Hf2BO (R-3m)

This crystal was derived from Hf2CO (R-3m; itself made from HfN by substitution) by replacing C by B.

How was it computed?
PBEsol: plane-wave DFT (GPAW), gave the structure
MACE-MPA-0: machine-learned potential, relaxed for itself
PBE: plane-wave DFT (VASP), relaxed for itself

Computing times, on virtual CPUs of a shared server
Method | k-points | One run
PBEsol (GPAW) | 13×13×13 | 2.9 min on 8 CPUs
PBE (VASP) | 13×13×13 | not given
TPSS (VASP) | 13×13×13 | not given
MACE-MPA-0 | n/a | under 1 s on 1 CPU
One run is the wall time to compute the 4-atom cell from scratch, at fixed geometry with those k-points, plus any analysis of its bands, orbitals and charges, which differs between methods.

The Fermi velocity is from interpolated bands, which at times puts it 10 to 20% too low. The density of states is a broadened average over interpolated bands, and can be 20% or more from the value at the Fermi level itself.

Where are the atoms?
data_Hf2BO
_symmetry_space_group_name_H-M 'R-3m'
_symmetry_Int_Tables_number 166
_cell_length_a 3.315
_cell_length_b 3.315
_cell_length_c 16.032
_cell_angle_alpha 90
_cell_angle_beta 90
_cell_angle_gamma 120
loop_
_atom_site_label
_atom_site_fract_x
_atom_site_fract_y
_atom_site_fract_z
B1 0 0 0
O1 0 0 0.5
Hf1 0 0 0.2531

What is known of its stability?
At 0 K, MACE-MPA-0 finds no imaginary vibration in a supercell of 16 atoms.

What does the calculation predict?
Property | PBEsol | MACE-MPA-0 | PBE
Formation energy (eV/atom) | −1.633 | −1.686 | −1.597
Volume per atom (Å³) | 12.71 | 13.18 | 13.05
Bulk modulus (GPa) | n/a | 160 | n/a
Density of states at E_F (states/eV per atom) | 0.31 | n/a | 0.30
Mean Fermi velocity (10⁵ m/s) | 6.5 | n/a | 6.5

It has no band gap in PBEsol, and the states at the Fermi level are mainly Hf d.